Relaxed structures: Hf2TiMoN4

Biaxial strain was applied to Hf2TiMoN4 in the (11-20) plane. Positive strain is tensile. The atoms and the rest of the lattice relaxed, so that the only stress is the imposed one.

Hf2TiMoN4 (R3m), +0.75% biaxial strain in the (11-20) plane, relaxed in PBE (VASP):
{"group": "Cm", "cell": {"a": 5.469, "b": 3.114, "c": 10.382, "beta": 100.11}, "sites": [["Hf", "2a", 0.0019, 0.5, 0.5074], ["Hf", "2a", 0.2469, 0.5, 0.2433], ["Mo", "2a", 0.4972, 0.5, 0.9924], ["N", "2a", 0.1239, 0, 0.3737], ["N", "2a", 0.1243, 0.5, 0.87], ["N", "2a", 0.3729, 0, 0.1196], ["N", "2a", 0.3786, 0.5, 0.6372], ["Ti", "2a", 0.2543, 0, 0.7563]]}

Hf2TiMoN4 (R3m), +1.5% biaxial strain in the (11-20) plane, relaxed in PBE (VASP):
{"group": "Cm", "cell": {"a": 5.509, "b": 3.097, "c": 10.459, "beta": 100.11}, "sites": [["Hf", "2a", 0.001, 0.5, 0.5073], ["Hf", "2a", 0.2461, 0.5, 0.2434], ["Mo", "2a", 0.4967, 0.5, 0.992], ["N", "2a", 0.1232, 0, 0.3737], ["N", "2a", 0.1252, 0.5, 0.87], ["N", "2a", 0.3725, 0, 0.1199], ["N", "2a", 0.3781, 0.5, 0.637], ["Ti", "2a", 0.2572, 0, 0.7567]]}

Hf2TiMoN4 (R3m), +2.25% biaxial strain in the (11-20) plane, relaxed in PBE (VASP):
{"group": "Cm", "cell": {"a": 5.55, "b": 3.08, "c": 10.536, "beta": 100.11}, "sites": [["Hf", "2a", 0.2452, 0.5, 0.2437], ["Hf", "2a", 0.4993, 0, 0.507], ["Mo", "2a", 0.4951, 0.5, 0.9912], ["N", "2a", 0.1221, 0, 0.3738], ["N", "2a", 0.1264, 0.5, 0.8699], ["N", "2a", 0.3716, 0, 0.1201], ["N", "2a", 0.3775, 0.5, 0.6368], ["Ti", "2a", 0.2628, 0, 0.7576]]}

Hf2TiMoN4 (R3m), +2.25% biaxial strain in the (11-20) plane, other dimensions held, relaxed in PBE (VASP):
{"group": "Cm", "cell": {"a": 5.55, "b": 3.134, "c": 10.536, "beta": 100.11}, "sites": [["Hf", "2a", 0.001, 0.5, 0.5072], ["Hf", "2a", 0.246, 0.5, 0.2429], ["Mo", "2a", 0.496, 0.5, 0.9917], ["N", "2a", 0.1232, 0, 0.3735], ["N", "2a", 0.1251, 0.5, 0.8708], ["N", "2a", 0.3726, 0, 0.121], ["N", "2a", 0.3781, 0.5, 0.6363], ["Ti", "2a", 0.2579, 0, 0.7566]]}
